Crystal record: B4Ge (Cm)

B4Ge was derived from B4C (Cm) by replacing C by Ge.

Structure relaxed by PBEsol in the program VASP. Relaxed separately: the machine-learned potential MACE-MPA-0.

Computing times, on virtual CPUs of a shared server
Method | k-points | One run
PBEsol (VASP) | 7×7×7 | 4 min on 2 CPUs
MACE-MPA-0 | n/a | under 1 s on 1 CPU
One run is the wall time to compute the 15-atom cell from scratch, at fixed geometry with those k-points, plus any analysis of its bands, orbitals and charges, which differs between methods.

An atom moved by 1.6 Å as the cell relaxed, so its bonds may not be those that it was built with. The density of states is a broadened average over interpolated bands, and can be 20% or more from the value at the Fermi level itself.

Property | Method and value
Formation energy (eV/atom) | PBEsol gives 0.228, MACE-MPA-0 gives 0.204
Volume per atom (Å³) | PBEsol gives 9.88, MACE-MPA-0 gives 9.84
Bulk modulus (GPa) | MACE-MPA-0 gives 148
Density of states within 0.4 eV of E_F (states/eV per atom) | PBEsol gives 0.10

It has no band gap in PBEsol.

At 0 K, MACE-MPA-0 finds no imaginary vibration in a supercell of 60 atoms. In PBEsol it is unstable against its elements.

data_B4Ge
_symmetry_space_group_name_H-M 'Cm'
_symmetry_Int_Tables_number 8
_cell_length_a 8.908
_cell_length_b 6.551
_cell_length_c 5.714
_cell_angle_alpha 90
_cell_angle_beta 117.3
_cell_angle_gamma 90
loop_
_atom_site_label
_atom_site_fract_x
_atom_site_fract_y
_atom_site_fract_z
B1 0.504 0 0.2039
B2 0.308 0.2007 0.4567
B3 0.159 0.3583 0.4793
B4 0.6808 0 0.7557
B5 0.3139 0 0.211
B6 0.4459 0.228 0.3149
B7 0.0454 0.2714 0.6564
B8 0.1607 0 0.2906
Ge1 0.4532 0 0.8178
Ge2 0.8989 0 0.1043
Ge3 0.0931 0 0.8563